Crystal record: MgScPt4Ge2 (Amm2)

This crystal was modelled from MgScPt4Si2 (Amm2) by replacing Si by Ge.

Method
VASP relaxed the cell in r2SCAN, with PBE PAW potentials (Mg, Sc_sv, Ge_d, Pt), a 500 eV cutoff, Gaussian smearing of 0.1 eV. That geometry also served for the hybrid HSE06 (VASP). A copy was also relaxed with the machine-learned potential PET-OMAD-S.

Computing times, on virtual CPUs of a shared Intel Xeon server
Method | k-points | One run
r2SCAN (VASP) | 5×10×10 | not given
r2SCAN (GPAW) | 5×10×10 | 5.8 min on 8 CPUs
LAK (VASP) | 5×10×10 | not given
MGGAC (VASP) | 5×10×10 | not given
HSE06 (VASP) | 4×10×10 | not given
PET-OMAD-S | n/a | under 1 s on 1 CPU
One run is the wall time to compute the 8-atom cell from scratch, at fixed geometry with those k-points, plus any analysis of its bands, orbitals and charges, which differs between methods. HSE06 (VASP) takes its exact exchange from every second k-point along each axis.

HSE06 tends to make a metal's bands too wide and its moments too large, so a GGA is often nearer to measurement. The density of states is a broadened average over interpolated bands, and can be 20% or more from the value at the Fermi level itself.

Structure
The crystal is orthorhombic (Amm2). Its primitive cell in POSCAR format:
MgScPt4Ge2
1.0
7.121 0 0
0 1.7692 5.2227
0 -1.7692 5.2227
Mg Ge Sc Pt
1 2 1 4
Direct
0.5 0.0736 0.0736
0 0.2854 0.2854
0.5 0.7998 0.7998
0 0.0069 0.0069
0.2021 0.6741 0.6741
0.7979 0.6741 0.6741
0.2971 0.4136 0.4136
0.7029 0.4136 0.4136

Properties
Property | Method and value
Formation energy (eV/atom) | r2SCAN gives −0.850, PET-OMAD-S gives −0.815
Volume per atom (Å³) | r2SCAN gives 16.45, PET-OMAD-S gives 16.17
Bulk modulus (GPa) | PET-OMAD-S gives 154
Density of states at E_F (states/eV per atom) | r2SCAN gives 0.31, HSE06 gives 0.24

It has no band gap in r2SCAN. It has none in HSE06 either.

Stability
At 0 K, PET-OMAD-S finds no imaginary vibration in a supercell of 64 atoms.